Computed properties of Pd3Cu2In2 (C2/m)

The starting structure is a calculated one from the Alexandria database (agm005558389).

The geometry is from PBEsol (VASP, 500 eV cutoff) under symmetry constraints. Values from the machine-learned potential PET-OMat-S, r2SCAN (VASP) and BEEF-vdW (VASP) follow a separate relaxation.

Computing times, on virtual CPUs of a shared Intel Xeon server
Method | k-points | One run
PBEsol (VASP) | 11×11×7 | 2.6 min on 6 CPUs
BEEF-vdW (VASP) | 11×11×7 | 2.1 min on 8 CPUs
r2SCAN (VASP) | 11×11×7 | 4.6 min on 16 CPUs
PET-OMat-S | n/a | under 1 s on 1 CPU
One run is the wall time to compute the 7-atom cell from scratch, at fixed geometry with those k-points, plus any analysis of its bands, orbitals and charges, which differs between methods.

BEEF-vdW is a GGA with nonlocal correlation for dispersion forces, fitted with surface chemistry in mind. The density of states is a broadened average over interpolated bands, and can be 20% or more from the value at the Fermi level itself.

The crystal is monoclinic (C2/m). Its primitive cell in extended XYZ format, in Å:
7
Lattice="4.2179 -2.064 0.0678 4.2179 2.064 0.0678 -1.2514 0 6.0797" pbc="T T T"
Cu 0.515 0 2.629
Cu 6.669 0 3.587
Pd 0 0 0
Pd 3.073 0 1.819
Pd 4.111 0 4.396
In 1.486 0 5.081
In 5.699 0 1.134

Property | PBEsol | PET-OMat-S | r2SCAN | BEEF-vdW
Formation energy (eV/atom) | −0.332 | −0.323 | −0.352 | −0.312
Volume per atom (Å³) | 15.17 | 15.93 | 15.51 | 16.41
Bulk modulus (GPa) | n/a | 126 | n/a | n/a
Density of states at E_F (states/eV per atom) | 0.36 | n/a | 0.34 | 0.36

It has no band gap in PBEsol.

At 0 K, PET-OMat-S finds no imaginary vibration in a supercell of 56 atoms.